Y2In2SeS5 (Cm)

Y2In2SeS5 was modelled from YInSe3 (P3m1) by replacing 83.3% of the Se by S in an ordered pattern.

Structure relaxed by HSE06+D3 in the program VASP. Relaxed separately: r2SCAN+D3(BJ) (VASP) and the machine-learned potential PET-MAD-S 1.6+D3(BJ).

Computing times, on virtual CPUs of a shared Intel Xeon server
Method | k-points | One run
HSE06+D3 (VASP) | 3×3×3 | 16 min on 16 CPUs
r2SCAN+D3(BJ) (VASP) | 6×6×6 | 2.7 min on 8 CPUs
B1WC (VASP) | 3×3×3 | 7.1 min on 16 CPUs
PET-MAD-S 1.6+D3(BJ) | n/a | under 1 s on 1 CPU
One run is the wall time to compute the 10-atom cell from scratch, at fixed geometry with those k-points, plus any analysis of its bands, orbitals and charges, which differs between methods. Semilocal runs correct the energies, forces and stresses of HSE06+D3 (VASP) for a coarse k-mesh, and a single run's time leaves them out.

The formation energy's elemental references include the S8 molecule. HSE06+D3 (VASP): In tests on layered crystals, this functional mostly had a layer's own lattice within 1%, but put the layers 2 to 3% too far apart. The HSE06+D3 k-mesh is coarse, which can put its gap about 0.1 eV off.

Method | Band gap (eV) | Formation energy (eV/atom) | Volume per atom (Å³) | Bulk modulus (GPa)
HSE06+D3 | 1.57 | n/a | 26.09 | n/a
r2SCAN+D3(BJ) | 1.06 | −1.566 | 25.84 | n/a
PET-MAD-S 1.6+D3(BJ) | n/a | −1.593 | 26.08 | 37

In HSE06+D3 the gap is direct in this ordered cell; the valence edge is mainly Se p and S p; the conduction edge is mainly In s and S s. Local-orbital optB88-vdW in the program SIESTA disagrees on the band gap, giving 0.61 eV. Rev-vdW-DF2 in the program VASP disagrees on the band gap, giving 0.64 eV.

At 0 K, PET-MAD-S 1.6+D3(BJ) finds no imaginary vibration in a supercell of 80 atoms. Its HSE06+D3 energy of mixing from YInSe3 and YInS3 in the P3m1 structure is +16 meV/atom.

The crystal is monoclinic (Cm). Its primitive cell in POSCAR format:
Y2In2SeS5
1.0
-2.0092 3.48 0
-6.03 -3.4814 -0.0002
2.0105 3.4808 9.3254
S Se Y In
5 1 2 2
Direct
0.7333 0.2648 0.5334
0.2322 0.7698 0.5355
0.4149 0.9178 0.1702
0.9126 0.4213 0.1748
0.5679 0.0995 0.8642
0.0774 0.5883 0.8452
0.0002 0.0033 0.9995
0.4988 0.4977 0.0024
0.286 0.0476 0.428
0.7832 0.55 0.4335